Relaxed structures: C2H2N2O

In C2H2N2O, every O atom was replaced by S or Se. Each began in the structure of C2H2N2O, and the atoms and the lattice relaxed within its symmetry.

C2H2N2O (Pnma), relaxed in r2SCAN+D3(BJ):
{"group": "Pnma", "cell": {"a": 8.527, "b": 5.038, "c": 7.065}, "sites": [["C", "4c", 0.1331, 0.25, 0.4457], ["C", "4c", 0.2456, 0.25, 0.6046], ["H", "4c", 0.0178, 0.75, 0.1503], ["H", "4c", 0.0752, 0.75, 0.9134], ["N", "4c", 0.0356, 0.25, 0.3329], ["N", "4c", 0.1058, 0.75, 0.0525], ["O", "4c", 0.1934, 0.25, 0.7669]]}

C2H2N2O (Pnma), relaxed in rVV10:
{"group": "Pnma", "cell": {"a": 8.543, "b": 5.058, "c": 7.073}, "sites": [["C", "4c", 0.1335, 0.25, 0.4456], ["C", "4c", 0.2466, 0.25, 0.6043], ["H", "4c", 0.0147, 0.75, 0.1502], ["H", "4c", 0.0731, 0.75, 0.9116], ["N", "4c", 0.0346, 0.25, 0.333], ["N", "4c", 0.1039, 0.75, 0.052], ["O", "4c", 0.1944, 0.25, 0.7687]]}

C2H2N2O (Pnma), relaxed in r2SCAN+rVV10:
{"group": "Pnma", "cell": {"a": 8.543, "b": 4.963, "c": 7.036}, "sites": [["C", "4c", 0.1333, 0.25, 0.4459], ["C", "4c", 0.2456, 0.25, 0.6054], ["H", "4c", 0.0181, 0.75, 0.1513], ["H", "4c", 0.0756, 0.75, 0.9132], ["N", "4c", 0.0357, 0.25, 0.333], ["N", "4c", 0.1061, 0.75, 0.053], ["O", "4c", 0.1934, 0.25, 0.7684]]}

C2H2N2S (Pnma), relaxed in r2SCAN+D3(BJ):
{"group": "Pnma", "cell": {"a": 9.784, "b": 6.042, "c": 6.618}, "sites": [["C", "4c", 0.14, 0.25, 0.4443], ["C", "4c", 0.2455, 0.25, 0.5964], ["H", "4c", 0.0483, 0.75, 0.1322], ["H", "4c", 0.101, 0.75, 0.8829], ["N", "4c", 0.0497, 0.25, 0.3321], ["N", "4c", 0.1272, 0.75, 0.0316], ["S", "4c", 0.1957, 0.25, 0.8361]]}

C2H2N2S (Pnma), relaxed in rVV10:
{"group": "Pnma", "cell": {"a": 9.727, "b": 6.01, "c": 6.649}, "sites": [["C", "4c", 0.1358, 0.25, 0.4474], ["C", "4c", 0.244, 0.25, 0.5967], ["H", "4c", 0.0461, 0.75, 0.1284], ["H", "4c", 0.1017, 0.75, 0.8793], ["N", "4c", 0.043, 0.25, 0.3368], ["N", "4c", 0.1275, 0.75, 0.0292], ["S", "4c", 0.1965, 0.25, 0.8389]]}

C2H2N2S (Pnma), relaxed in r2SCAN+rVV10:
{"group": "Pnma", "cell": {"a": 9.809, "b": 5.981, "c": 6.589}, "sites": [["C", "4c", 0.1413, 0.25, 0.4437], ["C", "4c", 0.2461, 0.25, 0.5971], ["H", "4c", 0.0483, 0.75, 0.1347], ["H", "4c", 0.1001, 0.75, 0.8837], ["N", "4c", 0.0513, 0.25, 0.3306], ["N", "4c", 0.1267, 0.75, 0.033], ["S", "4c", 0.1955, 0.25, 0.8374]]}

C2H2N2Se (Pnma), relaxed in r2SCAN+D3(BJ):
{"group": "Pnma", "cell": {"a": 10.05, "b": 6.47, "c": 6.524}, "sites": [["C", "4c", 0.1385, 0.25, 0.4449], ["C", "4c", 0.2441, 0.25, 0.5921], ["H", "4c", 0.0544, 0.75, 0.1198], ["H", "4c", 0.11, 0.75, 0.8699], ["N", "4c", 0.0489, 0.25, 0.3338], ["N", "4c", 0.1333, 0.75, 0.0215], ["Se", "4c", 0.1957, 0.25, 0.8594]]}

C2H2N2Se (Pnma), relaxed in rVV10:
{"group": "Pnma", "cell": {"a": 10.014, "b": 6.458, "c": 6.489}, "sites": [["C", "4c", 0.1271, 0.25, 0.451], ["C", "4c", 0.2356, 0.25, 0.5955], ["H", "4c", 0.0599, 0.75, 0.1174], ["H", "4c", 0.1187, 0.75, 0.8659], ["N", "4c", 0.0348, 0.25, 0.3411], ["N", "4c", 0.1413, 0.75, 0.0204], ["Se", "4c", 0.1898, 0.25, 0.8697]]}

C2H2N2Se (Pnma), relaxed in r2SCAN+rVV10:
{"group": "Pnma", "cell": {"a": 10.074, "b": 6.412, "c": 6.483}, "sites": [["C", "4c", 0.1399, 0.25, 0.4449], ["C", "4c", 0.2451, 0.25, 0.5933], ["H", "4c", 0.0539, 0.75, 0.1223], ["H", "4c", 0.1089, 0.75, 0.8703], ["N", "4c", 0.0504, 0.25, 0.3331], ["N", "4c", 0.1326, 0.75, 0.023], ["Se", "4c", 0.196, 0.25, 0.862]]}
